Crystal record: AlIn3P3Sb (Pm)

This crystal was modelled from In4P3Sb (Pmm2; itself made from InP by substitution) by replacing 25% of the In by Al in an ordered pattern.

How was it computed?
We optimised the atoms and lattice with plane-wave HSE06 in our DFT code, keeping the symmetry. For comparison we relaxed it with r2SCAN (our DFT code) and the machine-learned potential PET-OMat-S.

Computing times, on virtual CPUs of a shared AMD EPYC server
Method | k-points | One run
HSE06 (our DFT code) | 6×3×5 | 1.8 min on 2 CPUs
r2SCAN (our DFT code) | 6×3×5 | 76 s on 1 CPU
rSCAN (GPAW) | 6×3×5 | not given
PET-OMat-S | n/a | under 1 s on 1 CPU
One run is the wall time to compute the 8-atom cell from scratch, at fixed geometry with those k-points, plus any analysis of its bands, orbitals and charges, which differs between methods.

Spin-orbit coupling is left out of the properties listed below, though the crystal holds Sb. The formation energy's elemental references include orthorhombic P.

What does the calculation predict?
Method | Band gap (eV) | Formation energy (eV/atom) | Volume per atom (Å³) | Bulk modulus (GPa)
HSE06 | 0.87 | −0.342 | 26.30 | n/a
r2SCAN | 0.59 | −0.370 | 26.38 | n/a
PET-OMat-S | n/a | −0.240 | 27.05 | 55

In HSE06 the gap is nearly direct. PBEsol in the program VASP disagrees on the band gap, giving 0.17 eV. The tight-binding model GFN1-xTB has no result, as it failed a test of convergence.

What is known of its stability?
At 0 K, HSE06 finds no imaginary vibration at the zone centre. Its HSE06 energy of mixing from In4P3Sb and Al4P3Sb in the Pmm2 structure is +7 meV/atom.

Where are the atoms?
data_AlIn3P3Sb
_symmetry_space_group_name_H-M 'Pm'
_symmetry_Int_Tables_number 6
_cell_length_a 5.938
_cell_length_b 4.194
_cell_length_c 8.447
_cell_angle_alpha 90
_cell_angle_beta 90.3
_cell_angle_gamma 90
loop_
_atom_site_label
_atom_site_fract_x
_atom_site_fract_y
_atom_site_fract_z
P1 0.2234 0.5 0.2372
P2 0.7614 0 0.0126
P3 0.2587 0.5 0.761
Al1 0.0117 0 0.2307
In1 0.5119 0.5 0.0085
In2 0.0118 0 0.768
In3 0.4602 0.5 0.4937
Sb1 0.761 0 0.4883